Relaxed structures: ZnSe

Biaxial strain was applied to ZnSe in the (111) plane. Positive strain is tensile. The atoms and the rest of the lattice relaxed, so that the only stress is the imposed one.

ZnSe (F-43m), relaxed in AM05 (VASP):
{"group": "F-43m", "cell": {"a": 5.653}, "sites": [["Se", "4d", 0.25, 0.25, 0.75], ["Zn", "4a", 0, 0, 0]]}

ZnSe (F-43m), relaxed in PBE (CP2K):
{"group": "F-43m", "cell": {"a": 5.745}, "sites": [["Se", "4d", 0.25, 0.25, 0.75], ["Zn", "4a", 0, 0, 0]]}

ZnSe (F-43m), -1% biaxial strain in the (111) plane, relaxed in PBEsol (GPAW):
{"group": "R3m", "cell": {"a": 3.942, "c": 9.818}, "sites": [["Se", "3a", 0, 0, 0.249], ["Zn", "3a", 0, 0, 0.001]]}

ZnSe (F-43m), -1% biaxial strain in the (111) plane, relaxed in AM05 (VASP):
{"group": "R3m", "cell": {"a": 3.957, "c": 9.853}, "sites": [["Se", "3a", 0, 0, 0.7509], ["Zn", "3a", 0, 0, 0.9991]]}

ZnSe (F-43m), -1% biaxial strain in the (111) plane, relaxed in LAK (VASP):
{"group": "R3m", "cell": {"a": 4.029, "c": 10.017}, "sites": [["Se", "3a", 0, 0, 0.2494], ["Zn", "3a", 0, 0, 0.0006]]}

ZnSe (F-43m), +1% biaxial strain in the (111) plane, relaxed in PBEsol (GPAW):
{"group": "R3m", "cell": {"a": 4.021, "c": 9.689}, "sites": [["Se", "3a", 0, 0, 0.251], ["Zn", "3a", 0, 0, 0.999]]}

ZnSe (F-43m), +1% biaxial strain in the (111) plane, relaxed in AM05 (VASP):
{"group": "R3m", "cell": {"a": 4.037, "c": 9.732}, "sites": [["Se", "3a", 0, 0, 0.7491], ["Zn", "3a", 0, 0, 0.0009]]}

ZnSe (F-43m), +1% biaxial strain in the (111) plane, relaxed in LAK (VASP):
{"group": "R3m", "cell": {"a": 4.11, "c": 9.91}, "sites": [["Se", "3a", 0, 0, 0.2505], ["Zn", "3a", 0, 0, 0.9995]]}

ZnSe (F-43m), +2% biaxial strain in the (111) plane, relaxed in PBEsol (GPAW):
{"group": "R3m", "cell": {"a": 4.061, "c": 9.627}, "sites": [["Se", "3a", 0, 0, 0.2519], ["Zn", "3a", 0, 0, 0.9981]]}

ZnSe (F-43m), +2% biaxial strain in the (111) plane, relaxed in AM05 (VASP):
{"group": "R3m", "cell": {"a": 4.077, "c": 9.675}, "sites": [["Se", "3a", 0, 0, 0.2517], ["Zn", "3a", 0, 0, 0.9983]]}

ZnSe (F-43m), +2% biaxial strain in the (111) plane, relaxed in LAK (VASP):
{"group": "R3m", "cell": {"a": 4.151, "c": 9.837}, "sites": [["Se", "3a", 0, 0, 0.2513], ["Zn", "3a", 0, 0, 0.9987]]}

ZnSe (F-43m), +2% biaxial strain in the (111) plane, other dimensions held, relaxed in PBEsol (GPAW):
{"group": "R3m", "cell": {"a": 4.061, "c": 9.752}, "sites": [["Se", "3a", 0, 0, 0.2511], ["Zn", "3a", 0, 0, 0.9989]]}

ZnSe (F-43m), +2% biaxial strain in the (111) plane, other dimensions held, relaxed in AM05 (VASP):
{"group": "R3m", "cell": {"a": 4.077, "c": 9.791}, "sites": [["Se", "3a", 0, 0, 0.251], ["Zn", "3a", 0, 0, 0.999]]}

ZnSe (F-43m), +2% biaxial strain in the (111) plane, other dimensions held, relaxed in LAK (VASP):
{"group": "R3m", "cell": {"a": 4.151, "c": 9.969}, "sites": [["Se", "3a", 0, 0, 0.2506], ["Zn", "3a", 0, 0, 0.9994]]}
